Relaxed structures: GaBP2

A uniaxial stress strained GaBP2 along [0001]. Positive strain is tensile. The atoms and the rest of the lattice relaxed, so that the only stress is the imposed one.

GaBP2 (P3m1), -2% uniaxial strain along [0001], relaxed in PBE (VASP):
{"group": "P3m1", "cell": {"a": 3.535, "c": 5.839}, "sites": [["B", "1a", 0, 0, 0.9964], ["Ga", "1c", "2/3", "1/3", 0.4954], ["P", "1a", 0, 0, 0.6603], ["P", "1c", "2/3", "1/3", 0.0979]]}

GaBP2 (P3m1), -1% uniaxial strain along [0001], relaxed in PBE (VASP):
{"group": "P3m1", "cell": {"a": 3.53, "c": 5.898}, "sites": [["B", "1a", 0, 0, 0.9957], ["Ga", "1c", "2/3", "1/3", 0.4949], ["P", "1a", 0, 0, 0.6612], ["P", "1c", "2/3", "1/3", 0.0982]]}

GaBP2 (P3m1), +1% uniaxial strain along [0001], relaxed in PBE (VASP):
{"group": "P3m1", "cell": {"a": 3.52, "c": 6.017}, "sites": [["B", "1a", 0, 0, 0.9945], ["Ga", "1c", "2/3", "1/3", 0.4942], ["P", "1a", 0, 0, 0.6629], ["P", "1c", "2/3", "1/3", 0.0984]]}

GaBP2 (P3m1), +2% uniaxial strain along [0001], relaxed in PBE (VASP):
{"group": "P3m1", "cell": {"a": 3.516, "c": 6.077}, "sites": [["B", "1a", 0, 0, 0.9939], ["Ga", "1c", "2/3", "1/3", 0.494], ["P", "1a", 0, 0, 0.6636], ["P", "1c", "2/3", "1/3", 0.0984]]}

GaBP2 (P3m1), +2% uniaxial strain along [0001], other dimensions held, relaxed in PBE (VASP):
{"group": "P3m1", "cell": {"a": 3.525, "c": 6.077}, "sites": [["B", "1a", 0, 0, 0.9938], ["Ga", "1c", "2/3", "1/3", 0.4944], ["P", "1a", 0, 0, 0.6634], ["P", "1c", "2/3", "1/3", 0.0984]]}
